Relaxed structures: Mg2ZnN2

In Mg2ZnN2, every Mg atom was replaced by Ca or Sr. Each began in the structure of Mg2ZnN2, and the atoms and the lattice relaxed within its symmetry.

Mg2ZnN2 (C2/m), relaxed in PBEsol (our DFT code):
{"group": "C2/m", "cell": {"a": 11.045, "b": 3.917, "c": 7.28, "beta": 123.11}, "sites": [["Mg", "4i", 0.0508, 0, 0.23], ["Mg", "4i", 0.1641, 0.5, 0.0078], ["N", "4i", 0.0238, 0.5, 0.307], ["N", "4i", 0.1795, 0, 0.0989], ["Zn", "4i", 0.1412, 0.5, 0.6177]]}

Mg2ZnN2 (C2/m), relaxed in r2SCAN+D3(BJ) (our DFT code):
{"group": "C2/m", "cell": {"a": 11.018, "b": 3.874, "c": 7.3, "beta": 123.23}, "sites": [["Mg", "4i", 0.0518, 0, 0.2293], ["Mg", "4i", 0.1636, 0.5, 0.0039], ["N", "4i", 0.0242, 0.5, 0.3077], ["N", "4i", 0.1793, 0, 0.0983], ["Zn", "4i", 0.1414, 0.5, 0.6174]]}

Mg2ZnN2 (C2/m), relaxed in optB88-vdW (SIESTA):
{"group": "C2/m", "cell": {"a": 11.173, "b": 3.955, "c": 7.354, "beta": 122.73}, "sites": [["Mg", "4i", 0.0514, 0, 0.2305], ["Mg", "4i", 0.1647, 0.5, 0.0097], ["N", "4i", 0.0239, 0.5, 0.3047], ["N", "4i", 0.1791, 0, 0.0981], ["Zn", "4i", 0.1412, 0.5, 0.617]]}

Ca2ZnN2 (C2/m), relaxed in r2SCAN (our DFT code):
{"group": "C2/m", "cell": {"a": 11.143, "b": 4.898, "c": 7.097, "beta": 122.5}, "sites": [["Ca", "4i", 0.0483, 0, 0.2597], ["Ca", "4i", 0.167, 0.5, 0.0579], ["N", "4i", 0.0348, 0.5, 0.3088], ["N", "4i", 0.1794, 0, 0.0917], ["Zn", "4i", 0.1395, 0.5, 0.6295]]}

Ca2ZnN2 (C2/m), relaxed in PBEsol (our DFT code):
{"group": "C2/m", "cell": {"a": 11.031, "b": 4.881, "c": 7.009, "beta": 122.19}, "sites": [["Ca", "4i", 0.0471, 0, 0.26], ["Ca", "4i", 0.1669, 0.5, 0.0601], ["N", "4i", 0.0345, 0.5, 0.3068], ["N", "4i", 0.1782, 0, 0.09], ["Zn", "4i", 0.1398, 0.5, 0.6303]]}

Ca2ZnN2 (C2/m), relaxed in optB88-vdW (SIESTA):
{"group": "C2/m", "cell": {"a": 11.134, "b": 4.911, "c": 7.071, "beta": 121.49}, "sites": [["Ca", "4i", 0.0454, 0, 0.2588], ["Ca", "4i", 0.1669, 0.5, 0.0615], ["N", "4i", 0.0353, 0.5, 0.3038], ["N", "4i", 0.1779, 0, 0.0902], ["Zn", "4i", 0.1399, 0.5, 0.6288]]}

Sr2ZnN2 (C2/m), relaxed in r2SCAN (our DFT code):
{"group": "C2/m", "cell": {"a": 11.708, "b": 5.273, "c": 7.645, "beta": 126.0}, "sites": [["N", "4i", 0.0386, 0.5, 0.327], ["N", "4i", 0.1802, 0, 0.091], ["Sr", "4i", 0.0646, 0, 0.2807], ["Sr", "4i", 0.1701, 0.5, 0.0564], ["Zn", "4i", 0.1353, 0.5, 0.6362]]}

Sr2ZnN2 (C2/m), relaxed in PBEsol (our DFT code):
{"group": "C2/m", "cell": {"a": 11.577, "b": 5.248, "c": 7.53, "beta": 125.56}, "sites": [["N", "4i", 0.0368, 0.5, 0.3236], ["N", "4i", 0.1789, 0, 0.0898], ["Sr", "4i", 0.0622, 0, 0.2799], ["Sr", "4i", 0.1703, 0.5, 0.0592], ["Zn", "4i", 0.1357, 0.5, 0.6366]]}

Sr2ZnN2 (C2/m), relaxed in r2SCAN+D3(BJ) (our DFT code):
{"group": "C2/m", "cell": {"a": 11.559, "b": 5.271, "c": 7.523, "beta": 125.43}, "sites": [["N", "4i", 0.04, 0.5, 0.3251], ["N", "4i", 0.1798, 0, 0.0899], ["Sr", "4i", 0.0636, 0, 0.2822], ["Sr", "4i", 0.1698, 0.5, 0.0613], ["Zn", "4i", 0.1352, 0.5, 0.6369]]}

Sr2ZnN2 (C2/m), relaxed in optB88-vdW (SIESTA):
{"group": "C2/m", "cell": {"a": 11.669, "b": 5.296, "c": 7.526, "beta": 124.38}, "sites": [["N", "4i", 0.0378, 0.5, 0.3188], ["N", "4i", 0.1791, 0, 0.0914], ["Sr", "4i", 0.0585, 0, 0.2791], ["Sr", "4i", 0.1704, 0.5, 0.0642], ["Zn", "4i", 0.136, 0.5, 0.635]]}
